Relaxed structures: SnBiSbTe4

In SnBiSbTe4, one Te atom in 16 (next to 3 Bi and 3 Sn) was replaced by P, As or I. All runs used one cell of 28 atoms, in which the atoms and the lattice relaxed.

P substituting for Te (next to 3 Bi and 3 Sn) in SnBiSbTe4 (R3m), 1 in 16, relaxed in rev-vdW-DF2 (VASP):
{"group": "R3m", "cell": {"a": 8.716, "c": 41.324}, "sites": [["Bi", "3a", 0, 0, 0.4283], ["Bi", "9b", 0.0128, 0.5064, 0.4244], ["P", "3a", 0, 0, 0.7093], ["Sb", "3a", 0, 0, 0.5708], ["Sb", "9b", 0.1702, 0.3404, 0.9083], ["Sn", "3a", 0, 0, 0.9975], ["Sn", "9b", 0.1814, 0.3629, 0.3366], ["Te", "3a", 0, 0, 0.1316], ["Te", "3a", 0, 0, 0.2895], ["Te", "3a", 0, 0, 0.8677], ["Te", "9b", 0.0031, 0.5016, 0.2872], ["Te", "9b", 0.0047, 0.5024, 0.8653], ["Te", "9b", 0.1673, 0.3346, 0.0437], ["Te", "9b", 0.1689, 0.3377, 0.4695]]}

As substituting for Te (next to 3 Bi and 3 Sn) in SnBiSbTe4 (R3m), 1 in 16, relaxed in rev-vdW-DF2 (VASP):
{"group": "R3m", "cell": {"a": 8.732, "c": 41.37}, "sites": [["As", "3a", 0, 0, 0.7102], ["Bi", "3a", 0, 0, 0.4282], ["Bi", "9b", 0.0108, 0.5054, 0.425], ["Sb", "3a", 0, 0, 0.5709], ["Sb", "9b", 0.1693, 0.3386, 0.908], ["Sn", "3a", 0, 0, 0.9976], ["Sn", "9b", 0.1774, 0.3549, 0.3356], ["Te", "3a", 0, 0, 0.1329], ["Te", "3a", 0, 0, 0.2893], ["Te", "3a", 0, 0, 0.8675], ["Te", "9b", 0.0027, 0.5013, 0.287], ["Te", "9b", 0.0042, 0.5021, 0.8654], ["Te", "9b", 0.1671, 0.3343, 0.0438], ["Te", "9b", 0.1684, 0.3367, 0.4696]]}

I substituting for Te (next to 3 Bi and 3 Sn) in SnBiSbTe4 (R3m), 1 in 16, relaxed in rev-vdW-DF2 (VASP):
{"group": "R3m", "cell": {"a": 8.887, "c": 41.481}, "sites": [["Bi", "3a", 0, 0, 0.4265], ["Bi", "9b", 0.1708, 0.3415, 0.7621], ["I", "3a", 0, 0, 0.7116], ["Sb", "3a", 0, 0, 0.5751], ["Sb", "9b", 0.0043, 0.5021, 0.5721], ["Sn", "3a", 0, 0, 0.0002], ["Sn", "9b", 0.0119, 0.5059, 0.9964], ["Te", "3a", 0, 0, 0.1372], ["Te", "3a", 0, 0, 0.2863], ["Te", "3a", 0, 0, 0.866], ["Te", "9b", 0.0002, 0.5001, 0.7113], ["Te", "9b", 0.0018, 0.5009, 0.1355], ["Te", "9b", 0.1673, 0.3346, 0.6207], ["Te", "9b", 0.1678, 0.3356, 0.201]]}
